Relaxed structures: K2YSbS4

One point defect at a time was put into K2YSbS4: K vacancy (site 1 of 2); Y-on-Sb antisite; Cu interstitial. The perfect cell has 32 atoms. Its lattice was held, and the atoms relaxed.

A neutral K vacancy (site 1 of 2) in K2YSbS4 (P2/m), 32-atom cell, relaxed in r2SCAN:
{"group": "C2/m", "cell": {"a": 14.102, "b": 16.164, "c": 8.704, "beta": 122.99}, "sites": [["K", "2b", 0, 0.5, 0], ["K", "4g", 0, 0.2464, 0], ["K", "8j", 0.2449, 0.1223, 0.0006], ["S", "4i", 0.2278, 0.5, 0.6943], ["S", "4i", 0.2336, 0, 0.7014], ["S", "8j", 0.0153, 0.378, 0.2952], ["S", "8j", 0.0179, 0.1271, 0.303], ["S", "8j", 0.2341, 0.2489, 0.7022], ["Sb", "2c", 0, 0, 0.5], ["Sb", "2d", 0, 0.5, 0.5], ["Sb", "4h", 0, 0.2444, 0.5], ["Y", "8j", 0.2483, 0.3753, 0.4981]]}

A neutral K vacancy (site 1 of 2) in K2YSbS4 (P2/m), 32-atom cell, relaxed in PBEsol:
{"group": "C2/m", "cell": {"a": 13.968, "b": 15.988, "c": 8.624, "beta": 123.02}, "sites": [["K", "2b", 0, 0.5, 0], ["K", "4g", 0, 0.2457, 0], ["K", "8j", 0.2444, 0.1222, 0.0003], ["S", "4i", 0.2288, 0.5, 0.6944], ["S", "4i", 0.2338, 0, 0.7022], ["S", "8j", 0.0155, 0.377, 0.2945], ["S", "8j", 0.0181, 0.1271, 0.3025], ["S", "8j", 0.2337, 0.2494, 0.7021], ["Sb", "2c", 0, 0, 0.5], ["Sb", "2d", 0, 0.5, 0.5], ["Sb", "4h", 0, 0.2464, 0.5], ["Y", "8j", 0.2489, 0.3753, 0.4984]]}

A neutral K vacancy (site 1 of 2) in K2YSbS4 (P2/m), 32-atom cell, relaxed in r2SCAN+D3(BJ):
{"group": "C2/m", "cell": {"a": 14.017, "b": 16.06, "c": 8.64, "beta": 123.04}, "sites": [["K", "2b", 0, 0.5, 0], ["K", "4g", 0, 0.2466, 0], ["K", "8j", 0.2449, 0.1224, 0.0004], ["S", "4i", 0.2288, 0.5, 0.6965], ["S", "4i", 0.2343, 0, 0.7033], ["S", "8j", 0.0146, 0.3776, 0.2937], ["S", "8j", 0.0173, 0.1268, 0.3005], ["S", "8j", 0.2345, 0.2489, 0.7039], ["Sb", "2c", 0, 0, 0.5], ["Sb", "2d", 0, 0.5, 0.5], ["Sb", "4h", 0, 0.2448, 0.5], ["Y", "8j", 0.2486, 0.3753, 0.4987]]}

A neutral Y-on-Sb antisite in K2YSbS4 (P2/m), 32-atom cell, relaxed in r2SCAN:
{"group": "C2/m", "cell": {"a": 14.102, "b": 16.164, "c": 8.704, "beta": 122.99}, "sites": [["K", "2a", 0, 0, 0], ["K", "2b", 0, 0.5, 0], ["K", "4g", 0, 0.2491, 0], ["K", "8j", 0.249, 0.3747, 0.999], ["S", "4i", 0.2341, 0, 0.7033], ["S", "4i", 0.2353, 0.5, 0.7029], ["S", "8j", 0.0154, 0.1247, 0.2968], ["S", "8j", 0.0169, 0.3753, 0.2958], ["S", "8j", 0.2352, 0.2503, 0.7027], ["Sb", "2d", 0, 0.5, 0.5], ["Sb", "4h", 0, 0.2499, 0.5], ["Y", "2c", 0, 0, 0.5], ["Y", "8j", 0.2499, 0.3751, 0.4994]]}

A neutral Y-on-Sb antisite in K2YSbS4 (P2/m), 32-atom cell, relaxed in PBEsol:
{"group": "C2/m", "cell": {"a": 13.968, "b": 15.988, "c": 8.624, "beta": 123.02}, "sites": [["K", "2a", 0, 0, 0], ["K", "2b", 0, 0.5, 0], ["K", "4g", 0, 0.249, 0], ["K", "8j", 0.2491, 0.3748, 0.9991], ["S", "4i", 0.2342, 0, 0.7038], ["S", "4i", 0.2354, 0.5, 0.7031], ["S", "8j", 0.0152, 0.1246, 0.2964], ["S", "8j", 0.017, 0.3753, 0.2955], ["S", "8j", 0.2353, 0.2504, 0.703], ["Sb", "2d", 0, 0.5, 0.5], ["Sb", "4h", 0, 0.25, 0.5], ["Y", "2c", 0, 0, 0.5], ["Y", "8j", 0.2498, 0.1249, 0.5005]]}

A neutral Y-on-Sb antisite in K2YSbS4 (P2/m), 32-atom cell, relaxed in r2SCAN+D3(BJ):
{"group": "C2/m", "cell": {"a": 14.017, "b": 16.06, "c": 8.64, "beta": 123.04}, "sites": [["K", "2a", 0, 0, 0], ["K", "2b", 0, 0.5, 0], ["K", "4g", 0, 0.2492, 0], ["K", "8j", 0.249, 0.3747, 0.999], ["S", "4i", 0.2347, 0, 0.7051], ["S", "4i", 0.2357, 0.5, 0.7046], ["S", "8j", 0.0148, 0.1248, 0.295], ["S", "8j", 0.0163, 0.3753, 0.2941], ["S", "8j", 0.2357, 0.2503, 0.7044], ["Sb", "2d", 0, 0.5, 0.5], ["Sb", "4h", 0, 0.2499, 0.5], ["Y", "2c", 0, 0, 0.5], ["Y", "8j", 0.25, 0.3751, 0.4995]]}

A neutral Cu interstitial in K2YSbS4 (P2/m), 32-atom cell, spin-polarized, relaxed in r2SCAN:
33
Lattice="4.7372 0 7.3025 -7.051 8.0819 -0.002 -7.051 -8.0819 -0.002" pbc="T T T"
K -10.543 -1.984 0.008
K -3.492 1.984 0.01
K -7.15 4.041 0.031
K -7.055 -8.013 0.062
K -3.536 -1.977 0.141
K -7.055 -0.069 0.062
K -10.587 1.977 0.139
S -9.101 -4.041 2.107
S -6.051 1.902 2.054
S -6.051 6.18 2.054
S -5.869 -5.96 2.253
S -2.381 -4.041 2.296
S -5.869 -2.122 2.253
S -9.353 -0.035 2.282
S -2.302 0.035 2.283
Sb -4.726 4.041 2.535
Sb -4.804 -4.041 3.607
Y -8.197 2.014 3.749
Y -8.195 -2.037 3.76
Y -1.146 -2.014 3.751
Y -1.144 2.037 3.762
Sb -4.575 0.022 3.851
Sb 2.476 -0.022 3.853
Cu -4.71 4.041 5.011
S -3.466 -6.207 5.225
S -3.466 -1.875 5.225
S -7.007 0 5.221
S 0.044 0 5.223
S -7.016 4.041 5.245
S -7.093 -4.041 5.255
S -3.52 2.031 5.254
S -3.52 6.051 5.254
K -2.263 -4.041 7.27

A neutral Cu interstitial in K2YSbS4 (P2/m), 32-atom cell, spin-polarized, relaxed in PBEsol:
33
Lattice="4.6948 0 7.2339 -6.9841 7.9941 -0.0045 -6.9841 -7.9941 -0.0045" pbc="T T T"
K -6.859 -3.997 0.012
K -7.06 -0.083 0.026
K -0.076 0.083 0.03
K -6.995 3.997 0.046
K -3.514 -1.961 0.131
K -10.498 1.961 0.126
S -9.038 -3.997 2.069
S -5.915 1.76 2.08
S -5.915 6.234 2.08
S -5.838 -5.988 2.242
S -2.29 -3.997 2.231
S -5.838 -2.006 2.242
S -9.312 -0.017 2.259
S -2.328 0.017 2.263
Sb -4.631 3.997 2.551
Sb -4.674 -3.997 3.663
Y -8.138 -1.992 3.731
Y -1.14 -2.004 3.707
Sb -4.626 -0.008 3.733
Sb 2.358 0.008 3.737
Y -8.124 2.004 3.703
Y -1.154 1.992 3.735
Cu -4.614 3.997 5.016
S -3.434 -5.982 5.158
S -6.962 -3.997 5.172
S -3.434 -2.012 5.158
S -6.988 0.006 5.18
S -0.004 -0.006 5.185
S -3.475 2.026 5.21
S -6.905 3.997 5.152
S -3.475 5.968 5.21
K -5.748 -1.952 7.224
K 1.236 1.952 7.229

A neutral Cu interstitial in K2YSbS4 (P2/m), 32-atom cell, spin-polarized, relaxed in r2SCAN+D3(BJ):
33
Lattice="4.7086 0 7.2446 -7.0086 8.0301 -0.0019 -7.0086 -8.0301 -0.0019" pbc="T T T"
K -10.477 -1.965 0.008
K -3.469 1.965 0.01
K -7.079 4.015 0.041
K -7.035 -7.946 0.055
K -3.521 -1.965 0.135
K -7.035 -0.084 0.055
K -10.529 1.965 0.133
S -5.984 1.845 2.046
S -5.984 6.185 2.046
S -9.056 -4.015 2.076
S -5.841 -5.944 2.231
S -2.346 -4.015 2.248
S -5.841 -2.086 2.231
S -9.316 -0.031 2.252
S -2.307 0.031 2.254
Sb -4.678 4.015 2.517
Sb -4.758 -4.015 3.601
Y -8.154 -2.015 3.738
Y -1.14 -2.006 3.717
Y -8.149 2.006 3.715
Y -1.146 2.015 3.739
Sb -4.575 0.011 3.798
Sb 2.433 -0.011 3.8
Cu -4.658 4.015 4.987
S -3.45 -6.117 5.183
S -7.028 -4.015 5.218
S -3.45 -1.913 5.183
S -6.981 0.002 5.196
S 0.028 -0.002 5.198
S -3.496 2.013 5.23
S -6.962 4.015 5.2
S -3.496 6.017 5.23
K -2.23 -4.015 7.219
